Computed properties of In2Al5GaP6Sb2 (Pm)

This crystal was derived from InAl3P3Sb (R3m; itself made from AlP by substitution) by replacing 16.7% of the Al by Ga in an ordered pattern.

We optimised the atoms and lattice with plane-wave r2SCAN in VASP, keeping the symmetry. We then ran the hybrid HSE06 (VASP) on the result.

Computing times, on virtual CPUs of a shared Intel Xeon server
Method | k-points | One run
r2SCAN (VASP) | 7×4×2 | 6.5 min on 2 CPUs
M05 (VASP) | 4×2×1 | 5.1 min on 6 CPUs
HSE06 (VASP) | 4×2×1 | 2.9 min on 6 CPUs
One run is the wall time to compute the 16-atom cell from scratch, at fixed geometry with those k-points, plus any analysis of its bands, orbitals and charges, which differs between methods.

Spin-orbit coupling is left out of the properties listed below, though the crystal holds Sb. The formation energy's elemental references include orthorhombic P.

The crystal is monoclinic (Pm). Its primitive cell in extended XYZ format, in Å:
16
Lattice="-2.0309 -3.5176 0 -6.09 3.5161 0.001 2.0316 -1.173 -13.3213" pbc="T T T"
Ga -4.054 2.34 -13.094
Al -2.032 -1.172 -13.052
Al 0.007 -0.004 -10.007
Al -4.066 0.003 -10.013
Al -4.06 2.344 -3.469
Al -2.03 -1.173 -3.467
P -4.058 2.343 -10.724
P -2.03 -1.173 -10.693
P 0.003 -0.002 -7.65
P -4.062 0 -7.654
P -6.091 1.171 -4.162
P -2.03 1.172 -4.164
In 0 -2.345 -6.728
In -2.03 1.172 -6.734
Sb -4.054 2.34 -0.809
Sb -2.034 -1.171 -0.804

Method | Band gap (eV) | Formation energy (eV/atom) | Volume per atom (Å³) | Harmonic-mean hole mass (m_e)
r2SCAN | 0.69 | −0.457 | 23.78 | 0.24
HSE06 | 1.02 | n/a | n/a | n/a

In r2SCAN the gap is nearly direct in this ordered cell; the valence edge is mainly Sb p. M05 typically makes a semiconductor's gap 0.8 eV too wide. The hybrid M05 in the program VASP disagrees on the band gap, giving 1.86 eV. PBEsol in the program VASP disagrees on the band gap, giving 0.33 eV. The tight-binding model GFN1-xTB has no result, as it failed a test of convergence.

At 0 K, the machine-learned potential PET-OMAD-S finds no imaginary vibration in a supercell of 32 atoms. Its r2SCAN energy of mixing from InAl3P3Sb and InGa3P3Sb in the R3m structure is −13 meV/atom.